Monoclinic ZrTiI4 from first principles

The starting structure is a calculated one from the Alexandria database (agm005843218).

Structure relaxed by r2SCAN+D3(BJ) in our DFT code. Relaxed separately: the hybrid HSE06+D3 (VASP), rVV10 (our DFT code) and the machine-learned potential MACE-MPA-0+D3(BJ).

Computing times, on virtual CPUs of a shared AMD EPYC server
Method | k-points | One run
r2SCAN+D3(BJ) (our DFT code) | 6×4×6 | 1.7 min on 1 CPU
r2SCAN+D3(BJ) (VASP) | 6×4×6 | not given
rVV10 (our DFT code) | 6×4×6 | 73 s on 1 CPU
r2SCAN+D3(BJ)-ATM+SOC (our DFT code) | 6×4×6 | 2.6 min on 2 CPUs
OFR2 (VASP) | 6×4×6 | not given
TM (VASP) | 6×4×6 | not given
HSE06+D3 (VASP) | 4×3×4 | not given
HSE12 (VASP) | 4×2×4 | not given
MACE-MPA-0+D3(BJ) | n/a | under 1 s on 1 CPU
One run is the wall time to compute the 6-atom cell from scratch, at fixed geometry with those k-points, plus any analysis of its bands, orbitals and charges, which differs between methods. Semilocal runs correct the energies, forces and stresses of HSE06+D3 (VASP) for a coarse k-mesh, and a single run's time leaves them out.

Spin-orbit coupling is left out of the properties listed below, though the crystal holds I. The formation energy's elemental references include the I2 molecule. HSE06+D3 (VASP): In tests on layered crystals, this functional mostly had a layer's own lattice within 1%, but put the layers 2 to 3% too far apart. The HSE06+D3 k-mesh is coarse, which can put its gap about 0.05 eV off.

The crystal is monoclinic (Cm). Its primitive cell in extended XYZ format, in Å:
6
Lattice="0 3.7444 0 -1.2035 0 6.6534 7.5127 -1.8722 -0.1461" pbc="T T T"
Ti 6.684 0 4.052
Zr 6.308 1.872 6.494
I 0.97 0 2.943
I 5.593 0 1.085
I 1.003 1.872 6.321
I 4.57 1.872 4.221

Property | r2SCAN+D3(BJ) | HSE06+D3 | rVV10 | MACE-MPA-0+D3(BJ)
Band gap (eV) | 0.14 | 0.47 | 0.10 | n/a
Formation energy (eV/atom) | −1.178 | n/a | −1.114 | −1.119
Volume per atom (Å³) | 31.08 | 31.15 | 31.62 | 30.88
Bulk modulus (GPa) | n/a | n/a | 28 | 22
Shear modulus (GPa) | n/a | n/a | 15 | 12
Highest TO phonon at Γ (cm⁻¹) | n/a | n/a | 246 | 218

At 0 K, rVV10 finds no imaginary vibration at the zone centre, though MACE-MPA-0+D3(BJ) finds it unstable, with imaginary vibration in a supercell of 24 atoms (down to 30i cm⁻¹).